Relaxed structures: NiFe

The outermost plane of Fe on both faces of a (101) film of NiFe was replaced by Mn or Ru. The film has 8 atoms in its cell. They relaxed, at the in-plane lattice that an earlier step gave it.

A (101) film of NiFe, about 8 Å thick, spin-polarized, relaxed in PBE (VASP):
8
Lattice="4.3716 0 0 0 2.5144 0 0 0 19.1714" pbc="T T F"
Fe 2.982 0 6.516
Ni 0.793 1.257 6.542
Ni 3.643 1.257 8.547
Fe 1.459 0 8.562
Fe 0.047 0 10.609
Ni 2.235 1.257 10.625
Ni 0.713 1.257 12.629
Fe 2.896 0 12.655

A (101) film of NiFe, about 8 Å thick, with Mn for the outermost Fe, spin-polarized, relaxed in PBE (VASP):
8
Lattice="4.3716 0 0 0 2.5144 0 0 0 19.1448" pbc="T T F"
Mn 3.127 0 6.385
Ni 0.939 1.257 6.538
Ni 3.633 1.257 8.508
Fe 1.464 0 8.586
Fe 0.042 0 10.559
Ni 2.245 1.257 10.637
Ni 0.567 1.257 12.606
Mn 2.751 0 12.76

A (101) film of NiFe, about 8 Å thick, with Ru for the outermost Fe, spin-polarized, relaxed in PBE (VASP):
8
Lattice="4.3716 0 0 0 2.5144 0 0 0 19.1448" pbc="T T F"
Ru 2.909 0 6.446
Ni 0.734 1.257 6.475
Fe 1.474 0 8.509
Ni 3.67 1.257 8.551
Fe 0.032 0 10.636
Ni 2.208 1.257 10.594
Ru 2.969 0 12.699
Ni 0.772 1.257 12.669
